Relaxed structures: Pd5Au2Ag

In Pd5Au2Ag, one Ag atom in 4 was replaced by Li, Cu or Cd. All runs used one cell of 32 atoms, in which the atoms and the lattice relaxed.

Pd5Au2Ag (Pbam), relaxed in HSE06:
{"group": "Pbam", "cell": {"a": 5.671, "b": 11.319, "c": 3.955}, "sites": [["Ag", "2c", 0, 0.5, 0], ["Au", "4h", 0.2459, 0.627, 0.5], ["Pd", "2a", 0, 0, 0], ["Pd", "4g", 0.0099, 0.2503, 0], ["Pd", "4h", 0.2407, 0.875, 0.5]]}

Li substituting for Ag in Pd5Au2Ag (Pbam), 1 in 4, relaxed in r2SCAN:
{"group": "C2/m", "cell": {"a": 11.265, "b": 7.904, "c": 11.266, "beta": 90.24}, "sites": [["Ag", "2d", 0, 0.5, 0.5], ["Ag", "4i", 0.2498, 0.5, 0.9998], ["Au", "8j", 0.1218, 0.2458, 0.6235], ["Au", "8j", 0.1263, 0.2498, 0.1267], ["Li", "2c", 0, 0, 0.5], ["Pd", "2a", 0, 0, 0], ["Pd", "2b", 0, 0.5, 0], ["Pd", "4i", 0.0031, 0.5, 0.2508], ["Pd", "4i", 0.004, 0, 0.2527], ["Pd", "4i", 0.2463, 0.5, 0.7482], ["Pd", "4i", 0.2464, 0, 0.7486], ["Pd", "4i", 0.2485, 0, 0.4996], ["Pd", "8j", 0.1215, 0.2495, 0.873], ["Pd", "8j", 0.128, 0.2477, 0.3756]]}

Li substituting for Ag in Pd5Au2Ag (Pbam), 1 in 4, relaxed in PBEsol:
{"group": "C2/m", "cell": {"a": 11.151, "b": 7.845, "c": 11.154, "beta": 90.25}, "sites": [["Ag", "2d", 0, 0.5, 0.5], ["Ag", "4i", 0.2499, 0.5, 0.9998], ["Au", "8j", 0.1218, 0.2461, 0.6233], ["Au", "8j", 0.1264, 0.2499, 0.1262], ["Li", "2c", 0, 0, 0.5], ["Pd", "2a", 0, 0, 0], ["Pd", "2b", 0, 0.5, 0], ["Pd", "4i", 0.0029, 0.5, 0.2506], ["Pd", "4i", 0.0038, 0, 0.2523], ["Pd", "4i", 0.2465, 0, 0.7484], ["Pd", "4i", 0.2466, 0.5, 0.7481], ["Pd", "4i", 0.2486, 0, 0.4995], ["Pd", "8j", 0.1216, 0.2496, 0.8728], ["Pd", "8j", 0.1281, 0.248, 0.375]]}

Li substituting for Ag in Pd5Au2Ag (Pbam), 1 in 4, relaxed in HSE06:
{"group": "C2/m", "cell": {"a": 11.301, "b": 7.898, "c": 11.283, "beta": 90.15}, "sites": [["Ag", "2d", 0, 0.5, 0.5], ["Ag", "4i", 0.2497, 0.5, 0.9999], ["Au", "8j", 0.1213, 0.2463, 0.6247], ["Au", "8j", 0.1271, 0.2496, 0.1276], ["Li", "2c", 0, 0, 0.5], ["Pd", "2a", 0, 0, 0], ["Pd", "2b", 0, 0.5, 0], ["Pd", "4i", 0.0048, 0.5, 0.2513], ["Pd", "4i", 0.0054, 0, 0.2536], ["Pd", "4i", 0.2447, 0.5, 0.7489], ["Pd", "4i", 0.2449, 0, 0.7493], ["Pd", "4i", 0.2485, 0, 0.5], ["Pd", "8j", 0.1202, 0.2494, 0.8741], ["Pd", "8j", 0.1289, 0.2477, 0.3766]]}

Cu substituting for Ag in Pd5Au2Ag (Pbam), 1 in 4, relaxed in r2SCAN:
{"group": "C2/m", "cell": {"a": 11.267, "b": 7.893, "c": 11.261, "beta": 90.26}, "sites": [["Ag", "2d", 0, 0.5, 0.5], ["Ag", "4i", 0.2496, 0.5, 0.9999], ["Au", "8j", 0.1214, 0.2451, 0.6233], ["Au", "8j", 0.1264, 0.2492, 0.1267], ["Cu", "2c", 0, 0, 0.5], ["Pd", "2a", 0, 0, 0], ["Pd", "2b", 0, 0.5, 0], ["Pd", "4i", 0.0037, 0.5, 0.2509], ["Pd", "4i", 0.0044, 0, 0.2536], ["Pd", "4i", 0.2444, 0.5, 0.7482], ["Pd", "4i", 0.2475, 0, 0.7487], ["Pd", "4i", 0.248, 0, 0.4996], ["Pd", "8j", 0.1213, 0.2491, 0.873], ["Pd", "8j", 0.128, 0.2466, 0.3759]]}

Cu substituting for Ag in Pd5Au2Ag (Pbam), 1 in 4, relaxed in PBEsol:
{"group": "C2/m", "cell": {"a": 11.152, "b": 7.836, "c": 11.149, "beta": 90.25}, "sites": [["Ag", "2d", 0, 0.5, 0.5], ["Ag", "4i", 0.2496, 0.5, 0.9999], ["Au", "8j", 0.1215, 0.2456, 0.6231], ["Au", "8j", 0.1265, 0.2493, 0.1263], ["Cu", "2c", 0, 0, 0.5], ["Pd", "2a", 0, 0, 0], ["Pd", "2b", 0, 0.5, 0], ["Pd", "4i", 0.0034, 0.5, 0.2506], ["Pd", "4i", 0.004, 0, 0.2531], ["Pd", "4i", 0.2449, 0.5, 0.7481], ["Pd", "4i", 0.2476, 0, 0.7486], ["Pd", "4i", 0.2481, 0, 0.4995], ["Pd", "8j", 0.1215, 0.2492, 0.8728], ["Pd", "8j", 0.1279, 0.2469, 0.3754]]}

Cu substituting for Ag in Pd5Au2Ag (Pbam), 1 in 4, relaxed in HSE06:
{"group": "C2/m", "cell": {"a": 11.306, "b": 7.886, "c": 11.281, "beta": 90.23}, "sites": [["Ag", "2d", 0, 0.5, 0.5], ["Ag", "4i", 0.2495, 0.5, 0.9998], ["Au", "8j", 0.1208, 0.2456, 0.6244], ["Au", "8j", 0.1274, 0.2492, 0.1277], ["Cu", "2c", 0, 0, 0.5], ["Pd", "2a", 0, 0, 0], ["Pd", "2b", 0, 0.5, 0], ["Pd", "4i", 0.0054, 0.5, 0.2514], ["Pd", "4i", 0.0061, 0, 0.254], ["Pd", "4i", 0.2429, 0.5, 0.7488], ["Pd", "4i", 0.2455, 0, 0.7495], ["Pd", "4i", 0.2482, 0, 0.4998], ["Pd", "8j", 0.1199, 0.2492, 0.874], ["Pd", "8j", 0.1292, 0.2469, 0.3768]]}

Cd substituting for Ag in Pd5Au2Ag (Pbam), 1 in 4, relaxed in r2SCAN:
{"group": "C2/m", "cell": {"a": 11.299, "b": 7.96, "c": 11.281, "beta": 90.33}, "sites": [["Ag", "2d", 0, 0.5, 0.5], ["Ag", "4i", 0.2499, 0, 0], ["Au", "8j", 0.1251, 0.25, 0.8737], ["Au", "8j", 0.1261, 0.2517, 0.373], ["Cd", "2c", 0, 0, 0.5], ["Pd", "2a", 0, 0, 0], ["Pd", "2b", 0, 0.5, 0], ["Pd", "4i", 0.0009, 0, 0.7503], ["Pd", "4i", 0.0013, 0.5, 0.751], ["Pd", "4i", 0.2484, 0, 0.2503], ["Pd", "4i", 0.2493, 0.5, 0.2503], ["Pd", "4i", 0.2494, 0, 0.4995], ["Pd", "8j", 0.1228, 0.2501, 0.1253], ["Pd", "8j", 0.1262, 0.2503, 0.6255]]}

Cd substituting for Ag in Pd5Au2Ag (Pbam), 1 in 4, relaxed in PBEsol:
{"group": "C2/m", "cell": {"a": 11.192, "b": 7.885, "c": 11.18, "beta": 90.25}, "sites": [["Ag", "2d", 0, 0.5, 0.5], ["Ag", "4i", 0.2499, 0, 0], ["Au", "8j", 0.1254, 0.2501, 0.8742], ["Au", "8j", 0.1257, 0.2517, 0.3734], ["Cd", "2c", 0, 0, 0.5], ["Pd", "2a", 0, 0, 0], ["Pd", "2b", 0, 0.5, 0], ["Pd", "4i", 0.0012, 0, 0.7508], ["Pd", "4i", 0.0016, 0.5, 0.7511], ["Pd", "4i", 0.2481, 0, 0.2503], ["Pd", "4i", 0.2491, 0.5, 0.2504], ["Pd", "4i", 0.2496, 0, 0.4996], ["Pd", "8j", 0.1226, 0.2502, 0.1256], ["Pd", "8j", 0.1266, 0.2506, 0.6261]]}

Cd substituting for Ag in Pd5Au2Ag (Pbam), 1 in 4, relaxed in HSE06:
{"group": "C2/m", "cell": {"a": 11.328, "b": 7.958, "c": 11.3, "beta": 90.57}, "sites": [["Ag", "2d", 0, 0.5, 0.5], ["Ag", "4i", 0.25, 0, 0.0001], ["Au", "8j", 0.1256, 0.2499, 0.8727], ["Au", "8j", 0.1257, 0.2519, 0.3722], ["Cd", "2c", 0, 0, 0.5], ["Pd", "2a", 0, 0, 0], ["Pd", "2b", 0, 0.5, 0], ["Pd", "4i", 0.0016, 0, 0.7496], ["Pd", "4i", 0.0023, 0.5, 0.7507], ["Pd", "4i", 0.2475, 0, 0.2499], ["Pd", "4i", 0.2482, 0.5, 0.2498], ["Pd", "4i", 0.2491, 0, 0.4994], ["Pd", "8j", 0.1219, 0.2501, 0.1243], ["Pd", "8j", 0.1268, 0.2502, 0.6246]]}
